Crystal record: In4GaAsPSb3 (Cm)

This crystal was built from In4AlAs2Sb3 (Cm; itself made from InSb by substitution) by replacing Al by Ga, then replacing 50% of the As by P in an ordered pattern.

The geometry is from PBEsol (VASP, 450 eV cutoff) under symmetry constraints. Single-point runs followed with r2SCAN+rVV10 (VASP). Values from the machine-learned potential PET-OMAD-S follow a separate relaxation.

Computing times, on virtual CPUs of a shared server
Method | k-points | One run
PBEsol (VASP) | 5×5×5 | 4 min on 2 CPUs
r2SCAN+rVV10 (VASP) | 5×5×5 | 7.5 min on 4 CPUs
PBE0 (VASP) | 3×3×3 | 4.6 min on 12 CPUs
PET-OMAD-S | n/a | under 1 s on 1 CPU
One run is the wall time to compute the 10-atom cell from scratch, at fixed geometry with those k-points, plus any analysis of its bands, orbitals and charges, which differs between methods.

The formation energy's elemental references include orthorhombic P.

{"space_group": "Cm (No. 8)", "abc_angstrom": [14.546, 4.412, 10.784], "angles": [90, 119.63, 90], "sites": [["Ga", "2a", 0.8135, 0, 0.1994], ["P", "2a", 0.9933, 0, 0.2569], ["As", "2a", 0.5987, 0, 0.6419], ["In", "2a", 0.0051, 0, 0.0277], ["In", "2a", 0.5859, 0, 0.3885], ["In", "2a", 0.1907, 0, 0.7878], ["In", "2a", 0.4044, 0, 0.5976], ["Sb", "2a", 0.7947, 0, 0.4321], ["Sb", "2a", 0.4031, 0, 0.8565], ["Sb", "2a", 0.2106, 0, 0.0616]]}

Ga has 1 P at 2.37 and 3 Sb at 2.66 to 2.67 Å.

Property | PBEsol | PET-OMAD-S | r2SCAN+rVV10
Band gap (eV) | 0.00 | n/a | 0.13
Formation energy (eV/atom) | −0.116 | −0.123 | n/a
Volume per atom (Å³) | 30.08 | 29.98 | n/a
Bulk modulus (GPa) | n/a | 49 | n/a

It has no band gap in PBEsol.

At 0 K, PET-OMAD-S finds no imaginary vibration in a supercell of 80 atoms.